Relaxed structures: Si3N4

Films of Si3N4 with (0001) faces were cut to different thicknesses. Each has the bulk's composition, and bare surfaces. The in-plane lattice was held at the bulk's, and all atoms relaxed.

The (0001) surface of Si3N4 (P63/m), 4.4 Å film, relaxed in PBEsol (GPAW):
21
Lattice="7.6478 0 0 -3.8239 6.6232 0 0 0 15.919" pbc="T T F"
N 3.824 2.208 6.142
N 0.832 2.166 6.466
N -2.365 4.819 6.466
N 1.532 6.261 6.466
Si 5.23 1.242 6.649
Si 2.284 1.473 6.649
Si 3.957 3.909 6.649
N 2.637 0.373 7.959
N 6.007 2.097 7.959
Si 0.094 2.664 7.959
N 2.829 4.153 7.959
N 0 4.415 7.959
Si -1.563 5.21 7.959
Si 1.47 5.372 7.959
Si 5.23 1.242 9.27
Si 2.284 1.473 9.27
Si 3.957 3.909 9.27
N 0.832 2.166 9.453
N -2.365 4.819 9.453
N 1.532 6.261 9.453
N 3.824 2.208 9.777

The (0001) surface of Si3N4 (P63/m), 5.8 Å film, relaxed in PBEsol (GPAW):
28
Lattice="7.6478 0 0 -3.8239 6.6232 0 0 0 17.3784" pbc="T T F"
N 3.824 2.208 6.259
N 0.965 2.228 6.421
N -2.376 4.673 6.421
N 1.412 6.345 6.421
Si 5.241 1.306 6.753
Si 2.334 1.431 6.753
Si 3.896 3.886 6.753
Si 0.147 2.678 7.826
Si -1.578 5.157 7.826
Si 1.432 5.411 7.826
N 0 4.415 7.939
N 2.449 0.275 7.999
N 6.185 1.983 7.999
N 2.838 4.365 7.999
N 3.824 2.208 9.439
N 0.986 2.259 9.38
N -2.361 4.64 9.38
N 1.375 6.348 9.38
Si 2.392 1.212 9.553
Si 5.402 1.466 9.553
Si 3.677 3.946 9.553
Si -0.072 2.737 10.626
Si 1.489 5.192 10.626
Si -1.417 5.317 10.626
N 2.412 0.279 10.957
N 6.2 1.95 10.957
N 2.859 4.395 10.957
N 0 4.415 11.12

The (0001) surface of Si3N4 (P63/m), 7.3 Å film, relaxed in PBEsol (GPAW):
35
Lattice="7.6478 0 0 -3.8239 6.6232 0 0 0 18.8379" pbc="T T F"
N 3.824 2.208 6.208
N 0.966 2.214 6.454
N -2.39 4.68 6.454
N 1.424 6.353 6.454
Si 5.259 1.325 6.7
Si 2.342 1.406 6.7
Si 3.871 3.892 6.7
Si 0.177 2.688 7.885
N 0 4.415 7.925
Si -1.584 5.126 7.885
Si 1.408 5.432 7.885
N 2.509 0.252 7.953
N 6.175 2.047 7.953
N 2.788 4.324 7.953
Si 2.378 1.2 9.419
Si 5.42 1.459 9.419
N 0.919 2.147 9.419
N 3.824 2.208 9.419
Si 3.674 3.964 9.419
N -2.425 4.754 9.419
N 1.505 6.346 9.419
N 2.509 0.252 10.885
N 6.175 2.047 10.885
N 2.788 4.324 10.885
N 0 4.415 10.912
Si 0.177 2.688 10.953
Si -1.584 5.126 10.953
Si 1.408 5.432 10.953
Si 5.259 1.325 12.138
Si 2.342 1.406 12.138
Si 3.871 3.892 12.138
N 0.966 2.214 12.384
N -2.39 4.68 12.384
N 1.424 6.353 12.384
N 3.824 2.208 12.63
